Monoclinic Ag8Al3Ga from first principles

Ag8Al3Ga was modelled from Ag2Al (Cmmm) by replacing 25% of the Al by Ga in an ordered pattern.

How was it computed?
Structure relaxed by PBEsol in the program VASP. Relaxed separately: the machine-learned potential PET-MAD-S 1.6 and r2SCAN (VASP).

Computing times, on virtual CPUs of a shared AMD EPYC server
Method | k-points | One run
PBEsol (VASP) | 6×6×5 | 2.6 min on 4 CPUs
r2SCAN (VASP) | 6×6×5 | 2.9 min on 12 CPUs
PET-MAD-S 1.6 | n/a | 1.2 s on 1 CPU
One run is the wall time to compute the 12-atom cell from scratch, at fixed geometry with those k-points, plus any analysis of its bands, orbitals and charges, which differs between methods.

The density of states is a broadened average over interpolated bands, and can be 20% or more from the value at the Fermi level itself.

Where are the atoms?
The crystal is monoclinic, Cm (No. 8), with a = 8.188 Å, b = 7.782 Å, c = 6.421 Å, β = 108.5°. Its sites are Ga 2a (0.832, 0, 0.332); Al 2a (0.332, 0, 0.327), 2a (0.167, 0, 0.672), 2a (0.669, 0, 0.670); Ag 4b (0.250, 0.251, 0.999), 2a (0.000, 0, 0.996), 2a (0.499, 0, 0.003), 4b (0.415, 0.246, 0.659), 4b (0.085, 0.248, 0.342).

What is known of its stability?
At 0 K, PET-MAD-S 1.6 finds no imaginary vibration at the zone centre.

What does the calculation predict?
Property | Method and value
Formation energy (eV/atom) | PBEsol gives −0.081, PET-MAD-S 1.6 gives 0.001
Volume per atom (Å³) | PBEsol gives 16.16, PET-MAD-S 1.6 gives 16.65, r2SCAN gives 16.56
Bulk modulus (GPa) | PET-MAD-S 1.6 gives 83
Density of states within 0.4 eV of E_F (states/eV per atom) | PBEsol gives 0.27, r2SCAN gives 0.26

It has no band gap in PBEsol, and the states at the Fermi level are mainly Ag d and Ag p.